Monoclinic Ag3In2 from first principles

The starting structure is a calculated one from the Alexandria database (agm005529669).

Method
We optimised the atoms and lattice with plane-wave r2SCAN in our DFT code, keeping the symmetry. For comparison we relaxed it with PBEsol (our DFT code), the machine-learned potential MACE-MPA-0 and the hybrid HSE12s (our DFT code).

Computing times, on virtual CPUs of a shared AMD EPYC server
Method | k-points | One run
r2SCAN (our DFT code) | 8×8×9 | 78 s on 1 CPU
r2SCAN (VASP) | 8×8×9 | not given
PBEsol (our DFT code) | 8×8×9 | 51 s on 1 CPU
r2SCAN+SOC (our DFT code) | 8×8×9 | 1.7 min on 2 CPUs
HSE06 (our DFT code) | 7×7×7 | 63 s on 4 CPUs
HSE12s (our DFT code) | 7×7×7 | 73 s on 4 CPUs
MACE-MPA-0 | n/a | under 1 s on 1 CPU
One run is the wall time to compute the 5-atom cell from scratch, at fixed geometry with those k-points, plus any analysis of its bands, orbitals and charges, which differs between methods.

A machine-learned potential finds that this structure, once disturbed, distorts and gains at least 51 meV per atom. HSE12s tends to make a metal's bands too wide and its moments too large, so a GGA is often nearer to measurement. HSE12s is a refit of the screened hybrid HSE06, with more exact exchange of half the range. The density of states is a broadened average over interpolated bands, and can be 20% or more from the value at the Fermi level itself.

Structure
The crystal is monoclinic (C2/m). Its primitive cell in fractional coordinates:
a, b, c = 5.099, 5.099, 4.659 Å; α, β, γ = 109.66°, 109.66°, 69.18°
Ag 0 0 0
Ag 0.7359 0.2641 0.5
Ag 0.2641 0.7359 0.5
In 0.3087 0.3087 0.8404
In 0.6913 0.6913 0.1596

Stability
At 0 K, PBEsol finds it unstable, with imaginary vibration at the zone centre (down to 30i cm⁻¹). In r2SCAN it is unstable against its elements.

Properties
Property | Method and value
Formation energy (eV/atom) | r2SCAN gives 0.033, PBEsol gives 0.031, MACE-MPA-0 gives 0.029
Volume per atom (Å³) | r2SCAN gives 20.67, PBEsol gives 20.04, MACE-MPA-0 gives 21.74, HSE12s gives 21.11
Density of states at E_F (states/eV per atom) | r2SCAN gives 0.26, PBEsol gives 0.28, HSE12s gives 0.24
Highest phonon at Γ (cm⁻¹) | PBEsol gives 190, MACE-MPA-0 gives 162

It has no band gap in r2SCAN. It has none in HSE06 or HSE12s either.